Relaxed structures: Ti3Mo2Si2C7

Biaxial strain was applied to Ti3Mo2Si2C7 in the (0001) plane. Positive strain is tensile. Indices refer to the conventional cell of the ordered crystal (R3m). The atoms and the rest of the lattice relaxed, so that the only stress is the imposed one.

Ti3Mo2Si2C7 (R3m), relaxed in r2SCAN:
{"group": "R3m", "cell": {"a": 3.218, "c": 57.255}, "sites": [["C", "3a", 0, 0, 0.1421], ["C", "3a", 0, 0, 0.2895], ["C", "3a", 0, 0, 0.4253], ["C", "3a", 0, 0, 0.5733], ["C", "3a", 0, 0, 0.7154], ["C", "3a", 0, 0, 0.8567], ["C", "3a", 0, 0, 0.9994], ["Mo", "3a", 0, 0, 0.1775], ["Mo", "3a", 0, 0, 0.462], ["Si", "3a", 0, 0, 0.3225], ["Si", "3a", 0, 0, 0.7483], ["Ti", "3a", 0, 0, 0.0355], ["Ti", "3a", 0, 0, 0.609], ["Ti", "3a", 0, 0, 0.8934]]}

Ti3Mo2Si2C7 (R3m), relaxed in PBEsol:
{"group": "R3m", "cell": {"a": 3.199, "c": 57.077}, "sites": [["C", "3a", 0, 0, 0.1423], ["C", "3a", 0, 0, 0.2894], ["C", "3a", 0, 0, 0.4255], ["C", "3a", 0, 0, 0.5732], ["C", "3a", 0, 0, 0.7154], ["C", "3a", 0, 0, 0.8567], ["C", "3a", 0, 0, 0.9994], ["Mo", "3a", 0, 0, 0.1775], ["Mo", "3a", 0, 0, 0.462], ["Si", "3a", 0, 0, 0.3226], ["Si", "3a", 0, 0, 0.7485], ["Ti", "3a", 0, 0, 0.0354], ["Ti", "3a", 0, 0, 0.6088], ["Ti", "3a", 0, 0, 0.8933]]}

Ti3Mo2Si2C7 (R3m), relaxed in r2SCAN+rVV10:
{"group": "R3m", "cell": {"a": 3.212, "c": 57.179}, "sites": [["C", "3a", 0, 0, 0.1421], ["C", "3a", 0, 0, 0.2895], ["C", "3a", 0, 0, 0.4253], ["C", "3a", 0, 0, 0.5733], ["C", "3a", 0, 0, 0.7154], ["C", "3a", 0, 0, 0.8567], ["C", "3a", 0, 0, 0.9994], ["Mo", "3a", 0, 0, 0.1775], ["Mo", "3a", 0, 0, 0.462], ["Si", "3a", 0, 0, 0.3225], ["Si", "3a", 0, 0, 0.7483], ["Ti", "3a", 0, 0, 0.0355], ["Ti", "3a", 0, 0, 0.609], ["Ti", "3a", 0, 0, 0.8934]]}

Ti3Mo2Si2C7 (R3m), relaxed in HSE06:
{"group": "R3m", "cell": {"a": 3.199, "c": 57.14}, "sites": [["C", "3a", 0, 0, 0.1422], ["C", "3a", 0, 0, 0.2894], ["C", "3a", 0, 0, 0.4254], ["C", "3a", 0, 0, 0.5733], ["C", "3a", 0, 0, 0.7154], ["C", "3a", 0, 0, 0.8568], ["C", "3a", 0, 0, 0.9995], ["Mo", "3a", 0, 0, 0.1774], ["Mo", "3a", 0, 0, 0.4619], ["Si", "3a", 0, 0, 0.3225], ["Si", "3a", 0, 0, 0.7484], ["Ti", "3a", 0, 0, 0.0355], ["Ti", "3a", 0, 0, 0.609], ["Ti", "3a", 0, 0, 0.8934]]}

Ti3Mo2Si2C7 (R3m), relaxed in HSE12:
{"group": "R3m", "cell": {"a": 3.194, "c": 57.041}, "sites": [["C", "3a", 0, 0, 0.1422], ["C", "3a", 0, 0, 0.2894], ["C", "3a", 0, 0, 0.4254], ["C", "3a", 0, 0, 0.5733], ["C", "3a", 0, 0, 0.7154], ["C", "3a", 0, 0, 0.8567], ["C", "3a", 0, 0, 0.9995], ["Mo", "3a", 0, 0, 0.1773], ["Mo", "3a", 0, 0, 0.4619], ["Si", "3a", 0, 0, 0.3225], ["Si", "3a", 0, 0, 0.7484], ["Ti", "3a", 0, 0, 0.0355], ["Ti", "3a", 0, 0, 0.609], ["Ti", "3a", 0, 0, 0.8934]]}

Ti3Mo2Si2C7 (R3m), -0.75% biaxial strain in the (0001) plane, relaxed in r2SCAN:
{"group": "R3m", "cell": {"a": 3.194, "c": 57.616}, "sites": [["C", "3a", 0, 0, 0.1422], ["C", "3a", 0, 0, 0.2897], ["C", "3a", 0, 0, 0.4251], ["C", "3a", 0, 0, 0.5735], ["C", "3a", 0, 0, 0.7154], ["C", "3a", 0, 0, 0.857], ["C", "3a", 0, 0, 0.9993], ["Mo", "3a", 0, 0, 0.1774], ["Mo", "3a", 0, 0, 0.4616], ["Si", "3a", 0, 0, 0.3226], ["Si", "3a", 0, 0, 0.7481], ["Ti", "3a", 0, 0, 0.0354], ["Ti", "3a", 0, 0, 0.6091], ["Ti", "3a", 0, 0, 0.8935]]}

Ti3Mo2Si2C7 (R3m), -0.75% biaxial strain in the (0001) plane, relaxed in PBEsol:
{"group": "R3m", "cell": {"a": 3.175, "c": 57.449}, "sites": [["C", "3a", 0, 0, 0.1424], ["C", "3a", 0, 0, 0.2896], ["C", "3a", 0, 0, 0.4254], ["C", "3a", 0, 0, 0.5734], ["C", "3a", 0, 0, 0.7154], ["C", "3a", 0, 0, 0.857], ["C", "3a", 0, 0, 0.9994], ["Mo", "3a", 0, 0, 0.1774], ["Mo", "3a", 0, 0, 0.4616], ["Si", "3a", 0, 0, 0.3226], ["Si", "3a", 0, 0, 0.7483], ["Ti", "3a", 0, 0, 0.0353], ["Ti", "3a", 0, 0, 0.6088], ["Ti", "3a", 0, 0, 0.8934]]}

Ti3Mo2Si2C7 (R3m), -0.75% biaxial strain in the (0001) plane, relaxed in r2SCAN+rVV10:
{"group": "R3m", "cell": {"a": 3.188, "c": 57.536}, "sites": [["C", "3a", 0, 0, 0.0006], ["C", "3a", 0, 0, 0.143], ["C", "3a", 0, 0, 0.2846], ["C", "3a", 0, 0, 0.4265], ["C", "3a", 0, 0, 0.5748], ["C", "3a", 0, 0, 0.7103], ["C", "3a", 0, 0, 0.8578], ["Mo", "3a", 0, 0, 0.5384], ["Mo", "3a", 0, 0, 0.8226], ["Si", "3a", 0, 0, 0.2518], ["Si", "3a", 0, 0, 0.6774], ["Ti", "3a", 0, 0, 0.1065], ["Ti", "3a", 0, 0, 0.3909], ["Ti", "3a", 0, 0, 0.9647]]}

Ti3Mo2Si2C7 (R3m), -0.75% biaxial strain in the (0001) plane, relaxed in HSE06:
{"group": "R3m", "cell": {"a": 3.175, "c": 57.436}, "sites": [["C", "3a", 0, 0, 0.0006], ["C", "3a", 0, 0, 0.1431], ["C", "3a", 0, 0, 0.2846], ["C", "3a", 0, 0, 0.4266], ["C", "3a", 0, 0, 0.5747], ["C", "3a", 0, 0, 0.7104], ["C", "3a", 0, 0, 0.8577], ["Mo", "3a", 0, 0, 0.5383], ["Mo", "3a", 0, 0, 0.8228], ["Si", "3a", 0, 0, 0.2517], ["Si", "3a", 0, 0, 0.6774], ["Ti", "3a", 0, 0, 0.1066], ["Ti", "3a", 0, 0, 0.391], ["Ti", "3a", 0, 0, 0.9646]]}

Ti3Mo2Si2C7 (R3m), -0.75% biaxial strain in the (0001) plane, relaxed in HSE12:
{"group": "R3m", "cell": {"a": 3.17, "c": 57.337}, "sites": [["C", "3a", 0, 0, 0.0005], ["C", "3a", 0, 0, 0.1431], ["C", "3a", 0, 0, 0.2846], ["C", "3a", 0, 0, 0.4265], ["C", "3a", 0, 0, 0.5747], ["C", "3a", 0, 0, 0.7104], ["C", "3a", 0, 0, 0.8577], ["Mo", "3a", 0, 0, 0.5383], ["Mo", "3a", 0, 0, 0.8228], ["Si", "3a", 0, 0, 0.2517], ["Si", "3a", 0, 0, 0.6775], ["Ti", "3a", 0, 0, 0.1066], ["Ti", "3a", 0, 0, 0.391], ["Ti", "3a", 0, 0, 0.9646]]}

Ti3Mo2Si2C7 (R3m), -1.5% biaxial strain in the (0001) plane, relaxed in r2SCAN:
{"group": "R3m", "cell": {"a": 3.17, "c": 57.957}, "sites": [["C", "3a", 0, 0, 0.0007], ["C", "3a", 0, 0, 0.1428], ["C", "3a", 0, 0, 0.2846], ["C", "3a", 0, 0, 0.4263], ["C", "3a", 0, 0, 0.575], ["C", "3a", 0, 0, 0.7101], ["C", "3a", 0, 0, 0.8577], ["Mo", "3a", 0, 0, 0.5387], ["Mo", "3a", 0, 0, 0.8227], ["Si", "3a", 0, 0, 0.252], ["Si", "3a", 0, 0, 0.6774], ["Ti", "3a", 0, 0, 0.1065], ["Ti", "3a", 0, 0, 0.3909], ["Ti", "3a", 0, 0, 0.9648]]}

Ti3Mo2Si2C7 (R3m), -1.5% biaxial strain in the (0001) plane, relaxed in PBEsol:
{"group": "R3m", "cell": {"a": 3.151, "c": 57.823}, "sites": [["C", "3a", 0, 0, 0.0006], ["C", "3a", 0, 0, 0.1426], ["C", "3a", 0, 0, 0.2846], ["C", "3a", 0, 0, 0.4263], ["C", "3a", 0, 0, 0.5748], ["C", "3a", 0, 0, 0.7102], ["C", "3a", 0, 0, 0.8575], ["Mo", "3a", 0, 0, 0.5388], ["Mo", "3a", 0, 0, 0.8227], ["Si", "3a", 0, 0, 0.2519], ["Si", "3a", 0, 0, 0.6774], ["Ti", "3a", 0, 0, 0.1065], ["Ti", "3a", 0, 0, 0.3911], ["Ti", "3a", 0, 0, 0.9649]]}

Ti3Mo2Si2C7 (R3m), -1.5% biaxial strain in the (0001) plane, relaxed in r2SCAN+rVV10:
{"group": "R3m", "cell": {"a": 3.164, "c": 57.885}, "sites": [["C", "3a", 0, 0, 0.1423], ["C", "3a", 0, 0, 0.2899], ["C", "3a", 0, 0, 0.425], ["C", "3a", 0, 0, 0.5737], ["C", "3a", 0, 0, 0.7154], ["C", "3a", 0, 0, 0.8573], ["C", "3a", 0, 0, 0.9993], ["Mo", "3a", 0, 0, 0.1773], ["Mo", "3a", 0, 0, 0.4613], ["Si", "3a", 0, 0, 0.3226], ["Si", "3a", 0, 0, 0.748], ["Ti", "3a", 0, 0, 0.0352], ["Ti", "3a", 0, 0, 0.6091], ["Ti", "3a", 0, 0, 0.8935]]}

Ti3Mo2Si2C7 (R3m), -1.5% biaxial strain in the (0001) plane, relaxed in HSE06:
{"group": "R3m", "cell": {"a": 3.151, "c": 57.719}, "sites": [["C", "3a", 0, 0, 0.0005], ["C", "3a", 0, 0, 0.1429], ["C", "3a", 0, 0, 0.2845], ["C", "3a", 0, 0, 0.4264], ["C", "3a", 0, 0, 0.5747], ["C", "3a", 0, 0, 0.7103], ["C", "3a", 0, 0, 0.8577], ["Mo", "3a", 0, 0, 0.5385], ["Mo", "3a", 0, 0, 0.8229], ["Si", "3a", 0, 0, 0.2518], ["Si", "3a", 0, 0, 0.6774], ["Ti", "3a", 0, 0, 0.1067], ["Ti", "3a", 0, 0, 0.391], ["Ti", "3a", 0, 0, 0.9647]]}

Ti3Mo2Si2C7 (R3m), -1.5% biaxial strain in the (0001) plane, relaxed in HSE12:
{"group": "R3m", "cell": {"a": 3.146, "c": 57.615}, "sites": [["C", "3a", 0, 0, 0.1423], ["C", "3a", 0, 0, 0.2897], ["C", "3a", 0, 0, 0.4253], ["C", "3a", 0, 0, 0.5736], ["C", "3a", 0, 0, 0.7155], ["C", "3a", 0, 0, 0.8571], ["C", "3a", 0, 0, 0.9995], ["Mo", "3a", 0, 0, 0.1771], ["Mo", "3a", 0, 0, 0.4615], ["Si", "3a", 0, 0, 0.3226], ["Si", "3a", 0, 0, 0.7482], ["Ti", "3a", 0, 0, 0.0353], ["Ti", "3a", 0, 0, 0.609], ["Ti", "3a", 0, 0, 0.8933]]}

Ti3Mo2Si2C7 (R3m), -2.25% biaxial strain in the (0001) plane, relaxed in r2SCAN:
{"group": "R3m", "cell": {"a": 3.145, "c": 58.255}, "sites": [["C", "3a", 0, 0, 0.0007], ["C", "3a", 0, 0, 0.1426], ["C", "3a", 0, 0, 0.2845], ["C", "3a", 0, 0, 0.4261], ["C", "3a", 0, 0, 0.5751], ["C", "3a", 0, 0, 0.7099], ["C", "3a", 0, 0, 0.8576], ["Mo", "3a", 0, 0, 0.539], ["Mo", "3a", 0, 0, 0.8228], ["Si", "3a", 0, 0, 0.2521], ["Si", "3a", 0, 0, 0.6774], ["Ti", "3a", 0, 0, 0.1064], ["Ti", "3a", 0, 0, 0.3909], ["Ti", "3a", 0, 0, 0.9649]]}

Ti3Mo2Si2C7 (R3m), -2.25% biaxial strain in the (0001) plane, relaxed in PBEsol:
{"group": "R3m", "cell": {"a": 3.127, "c": 58.136}, "sites": [["C", "3a", 0, 0, 0.1425], ["C", "3a", 0, 0, 0.29], ["C", "3a", 0, 0, 0.4251], ["C", "3a", 0, 0, 0.5738], ["C", "3a", 0, 0, 0.7155], ["C", "3a", 0, 0, 0.8576], ["C", "3a", 0, 0, 0.9994], ["Mo", "3a", 0, 0, 0.1771], ["Mo", "3a", 0, 0, 0.4609], ["Si", "3a", 0, 0, 0.3226], ["Si", "3a", 0, 0, 0.748], ["Ti", "3a", 0, 0, 0.035], ["Ti", "3a", 0, 0, 0.6089], ["Ti", "3a", 0, 0, 0.8935]]}

Ti3Mo2Si2C7 (R3m), -2.25% biaxial strain in the (0001) plane, relaxed in r2SCAN+rVV10:
{"group": "R3m", "cell": {"a": 3.14, "c": 58.177}, "sites": [["C", "3a", 0, 0, 0.0007], ["C", "3a", 0, 0, 0.1425], ["C", "3a", 0, 0, 0.2845], ["C", "3a", 0, 0, 0.4261], ["C", "3a", 0, 0, 0.5751], ["C", "3a", 0, 0, 0.7099], ["C", "3a", 0, 0, 0.8576], ["Mo", "3a", 0, 0, 0.5389], ["Mo", "3a", 0, 0, 0.8228], ["Si", "3a", 0, 0, 0.2521], ["Si", "3a", 0, 0, 0.6774], ["Ti", "3a", 0, 0, 0.1065], ["Ti", "3a", 0, 0, 0.3909], ["Ti", "3a", 0, 0, 0.9649]]}

Ti3Mo2Si2C7 (R3m), -2.25% biaxial strain in the (0001) plane, relaxed in HSE06:
{"group": "R3m", "cell": {"a": 3.127, "c": 57.986}, "sites": [["C", "3a", 0, 0, 0.0006], ["C", "3a", 0, 0, 0.1428], ["C", "3a", 0, 0, 0.2844], ["C", "3a", 0, 0, 0.4263], ["C", "3a", 0, 0, 0.5748], ["C", "3a", 0, 0, 0.7101], ["C", "3a", 0, 0, 0.8576], ["Mo", "3a", 0, 0, 0.5387], ["Mo", "3a", 0, 0, 0.823], ["Si", "3a", 0, 0, 0.2518], ["Si", "3a", 0, 0, 0.6774], ["Ti", "3a", 0, 0, 0.1068], ["Ti", "3a", 0, 0, 0.391], ["Ti", "3a", 0, 0, 0.9648]]}

Ti3Mo2Si2C7 (R3m), -2.25% biaxial strain in the (0001) plane, relaxed in HSE12:
{"group": "R3m", "cell": {"a": 3.122, "c": 57.884}, "sites": [["C", "3a", 0, 0, 0.0006], ["C", "3a", 0, 0, 0.1428], ["C", "3a", 0, 0, 0.2844], ["C", "3a", 0, 0, 0.4263], ["C", "3a", 0, 0, 0.5748], ["C", "3a", 0, 0, 0.7101], ["C", "3a", 0, 0, 0.8576], ["Mo", "3a", 0, 0, 0.5387], ["Mo", "3a", 0, 0, 0.823], ["Si", "3a", 0, 0, 0.2518], ["Si", "3a", 0, 0, 0.6774], ["Ti", "3a", 0, 0, 0.1068], ["Ti", "3a", 0, 0, 0.391], ["Ti", "3a", 0, 0, 0.9648]]}

Ti3Mo2Si2C7 (R3m), -2.25% biaxial strain in the (0001) plane, other dimensions held, relaxed in r2SCAN:
{"group": "R3m", "cell": {"a": 3.145, "c": 57.26}, "sites": [["C", "3a", 0, 0, 0.0007], ["C", "3a", 0, 0, 0.1426], ["C", "3a", 0, 0, 0.2847], ["C", "3a", 0, 0, 0.4262], ["C", "3a", 0, 0, 0.5752], ["C", "3a", 0, 0, 0.7101], ["C", "3a", 0, 0, 0.8577], ["Mo", "3a", 0, 0, 0.5388], ["Mo", "3a", 0, 0, 0.8226], ["Si", "3a", 0, 0, 0.2521], ["Si", "3a", 0, 0, 0.6774], ["Ti", "3a", 0, 0, 0.1064], ["Ti", "3a", 0, 0, 0.3908], ["Ti", "3a", 0, 0, 0.9649]]}

Ti3Mo2Si2C7 (R3m), -2.25% biaxial strain in the (0001) plane, other dimensions held, relaxed in PBEsol:
{"group": "R3m", "cell": {"a": 3.127, "c": 57.078}, "sites": [["C", "3a", 0, 0, 0.1425], ["C", "3a", 0, 0, 0.2899], ["C", "3a", 0, 0, 0.425], ["C", "3a", 0, 0, 0.5738], ["C", "3a", 0, 0, 0.7153], ["C", "3a", 0, 0, 0.8576], ["C", "3a", 0, 0, 0.9993], ["Mo", "3a", 0, 0, 0.1773], ["Mo", "3a", 0, 0, 0.4611], ["Si", "3a", 0, 0, 0.3227], ["Si", "3a", 0, 0, 0.748], ["Ti", "3a", 0, 0, 0.035], ["Ti", "3a", 0, 0, 0.6089], ["Ti", "3a", 0, 0, 0.8936]]}

Ti3Mo2Si2C7 (R3m), -2.25% biaxial strain in the (0001) plane, other dimensions held, relaxed in r2SCAN+rVV10:
{"group": "R3m", "cell": {"a": 3.14, "c": 57.178}, "sites": [["C", "3a", 0, 0, 0.0007], ["C", "3a", 0, 0, 0.1425], ["C", "3a", 0, 0, 0.2847], ["C", "3a", 0, 0, 0.4262], ["C", "3a", 0, 0, 0.5752], ["C", "3a", 0, 0, 0.7101], ["C", "3a", 0, 0, 0.8577], ["Mo", "3a", 0, 0, 0.5388], ["Mo", "3a", 0, 0, 0.8226], ["Si", "3a", 0, 0, 0.2521], ["Si", "3a", 0, 0, 0.6773], ["Ti", "3a", 0, 0, 0.1064], ["Ti", "3a", 0, 0, 0.3909], ["Ti", "3a", 0, 0, 0.9649]]}

Ti3Mo2Si2C7 (R3m), -2.25% biaxial strain in the (0001) plane, other dimensions held, relaxed in HSE06:
{"group": "R3m", "cell": {"a": 3.127, "c": 57.13}, "sites": [["C", "3a", 0, 0, 0.0006], ["C", "3a", 0, 0, 0.1427], ["C", "3a", 0, 0, 0.2846], ["C", "3a", 0, 0, 0.4264], ["C", "3a", 0, 0, 0.5749], ["C", "3a", 0, 0, 0.7102], ["C", "3a", 0, 0, 0.8576], ["Mo", "3a", 0, 0, 0.5386], ["Mo", "3a", 0, 0, 0.8228], ["Si", "3a", 0, 0, 0.2518], ["Si", "3a", 0, 0, 0.6774], ["Ti", "3a", 0, 0, 0.1066], ["Ti", "3a", 0, 0, 0.391], ["Ti", "3a", 0, 0, 0.9648]]}

Ti3Mo2Si2C7 (R3m), -2.25% biaxial strain in the (0001) plane, other dimensions held, relaxed in HSE12:
{"group": "R3m", "cell": {"a": 3.122, "c": 57.049}, "sites": [["C", "3a", 0, 0, 0.0006], ["C", "3a", 0, 0, 0.1427], ["C", "3a", 0, 0, 0.2846], ["C", "3a", 0, 0, 0.4264], ["C", "3a", 0, 0, 0.5749], ["C", "3a", 0, 0, 0.7102], ["C", "3a", 0, 0, 0.8577], ["Mo", "3a", 0, 0, 0.5386], ["Mo", "3a", 0, 0, 0.8228], ["Si", "3a", 0, 0, 0.2518], ["Si", "3a", 0, 0, 0.6774], ["Ti", "3a", 0, 0, 0.1066], ["Ti", "3a", 0, 0, 0.3909], ["Ti", "3a", 0, 0, 0.9648]]}
